Orthorhombic Hf3Co6B3Si2Ge from first principles

This crystal was derived from HfCo2BSi (I4mm) by replacing 33.3% of the Si by Ge in an ordered pattern.

How was it computed?
We optimised the atoms and lattice with plane-wave r2SCAN in our DFT code, keeping the symmetry. For comparison we relaxed it with the hybrid HSE06 (our DFT code), PBEsol (our DFT code) and the machine-learned potential PET-OMat-S.

Computing times, on virtual CPUs of a shared AMD EPYC server
Method | k-points | One run
r2SCAN (our DFT code) | 7×7×7 | 4 min on 1 CPU
r2SCAN (VASP) | 7×7×7 | not given
PBEsol (our DFT code) | 7×7×7 | 2.2 min on 1 CPU
TM (VASP) | 7×7×7 | not given
r2SCAN+rVV10 (our DFT code) | 7×7×7 | 2.3 min on 1 CPU
HISS (our DFT code) | 7×7×7 | 80 s on 16 CPUs
HSE06 (our DFT code) | 7×7×7 | 72 s on 16 CPUs
PET-OMat-S | n/a | under 1 s on 1 CPU
One run is the wall time to compute the 15-atom cell from scratch, at fixed geometry with those k-points, plus any analysis of its bands, orbitals and charges, which differs between methods.

The properties listed below are for a state with no moment on Co. HSE06 tends to make a metal's bands too wide and its moments too large, so a GGA is often nearer to measurement. The density of states is a broadened average over interpolated bands, and can be 20% or more from the value at the Fermi level itself. The k-mesh alone can make changes of about 3% in the density of states, so its trend here is hardly resolved.

Where are the atoms?
data_Hf3Co6B3Si2Ge
_symmetry_space_group_name_H-M 'Fmm2'
_symmetry_Int_Tables_number 42
_cell_length_a 5.079
_cell_length_b 15.242
_cell_length_c 9.04
_cell_angle_alpha 90
_cell_angle_beta 90
_cell_angle_gamma 90
loop_
_atom_site_label
_atom_site_fract_x
_atom_site_fract_y
_atom_site_fract_z
B1 0 0.1673 0.2196
B2 0 0 0.7093
Ge1 0 0 0.9515
Si1 0 0.1664 0.4574
Co1 0.2507 0.0845 0.1049
Co2 0.25 0.25 0.102
Hf1 0 0.3309 0.332
Hf2 0 0 0.331

What is known of its stability?
At 0 K, PET-OMat-S finds no imaginary vibration in a supercell of 60 atoms.

What does the calculation predict?
Method | Formation energy (eV/atom) | Volume per atom (Å³) | Bulk modulus (GPa) | Density of states within 0.4 eV of E_F (states/eV per atom)
r2SCAN | −0.577 | 11.66 | n/a | 0.44
HSE06 | −0.462 | 11.61 | n/a | 0.27
PBEsol | −0.704 | 11.55 | n/a | 0.52
PET-OMat-S | −0.624 | 11.87 | 206 | n/a

It has no band gap in r2SCAN, and the states at the Fermi level are mainly Co d and Hf d. It has none in HISS or HSE06 either.